Cubic NbIrCu4 from first principles

This crystal was modelled from NbRhCu4 (F-43m) by replacing Rh by Ir.

r2SCAN: meta-GGA DFT (our DFT code), gave the structure
PBEsol: plane-wave DFT (our DFT code), relaxed for itself

Computing times, on virtual CPUs of a shared AMD EPYC server
Method | k-points | One run
r2SCAN (our DFT code) | 10×10×10 | 58 s on 1 CPU
PBEsol (our DFT code) | 10×10×10 | 36 s on 1 CPU
r2SCAN+SOC (our DFT code) | 10×10×10 | 2.5 min on 1 CPU
r2SCAN-L (VASP) | 10×10×10 | not given
HSE06 (our DFT code) | 8×8×8 | 2.8 min on 6 CPUs
One run is the wall time to compute the 6-atom cell from scratch, at fixed geometry with those k-points, plus any analysis of its bands, orbitals and charges, which differs between methods.

The plasma energy is the unscreened one, from the bands' slopes on the Fermi surface, which was sampled on a fine grid of its own, and not on the k-mesh. It is not the plasmon's energy, which is shifted by transitions between bands. Among metals that have been measured, Drude fits to optical data mostly come within 10% of such values for simple and noble metals. They are up to about 40% lower for transition metals and their compounds, and lower still for strongly correlated ones. Spin-orbit coupling can matter with Ir: in tests on metals with 5d elements, it lowered the plasma energy by 5% typically and 17% at most. The product ρλ of resistivity and mean free path follows from the Fermi surface alone, which was sampled on a fine grid of its own, and not on the k-mesh. It assumes one mean free path λ for all electrons, and gives neither ρ nor λ by itself. The smaller it is, the less resistivity a thin film's or wire's surfaces add. As a guide to real films it is rough: among metals that have been measured, fits to resistivity against thickness match it for some, and are larger for most, at times tenfold. Spin-orbit coupling can matter with Ir: in tests on W and Pt, it raised ρλ by 10 to 25%.

The crystal is cubic (F-43m). Its primitive cell in extended XYZ format, in Å:
6
Lattice="0 3.3587 3.3587 3.3587 0 3.3587 3.3587 3.3587 0" pbc="T T T"
Cu 4.195 2.522 4.195
Cu 4.195 4.195 2.522
Cu 2.522 2.522 2.522
Cu 2.522 4.195 4.195
Nb 0 0 0
Ir 5.038 5.038 5.038

Property | r2SCAN | PBEsol
Formation energy (eV/atom) | −0.158 | −0.135
Volume per atom (Å³) | 12.63 | 12.47
Drude plasma energy (mean over directions), in eV | 1.95 | 2.17
Resistivity times mean free path, ρλ (mean over directions), in 10⁻¹⁶ Ω m² | 51.1 | 41.9

It has no band gap in r2SCAN. It has none in HSE06 either. In GPAW, PBEsol gives a Drude plasma energy (mean over directions) of 2.10 eV (while in our DFT code it gives 2.17 eV).

At 0 K, r2SCAN finds no imaginary vibration in a supercell of 162 atoms.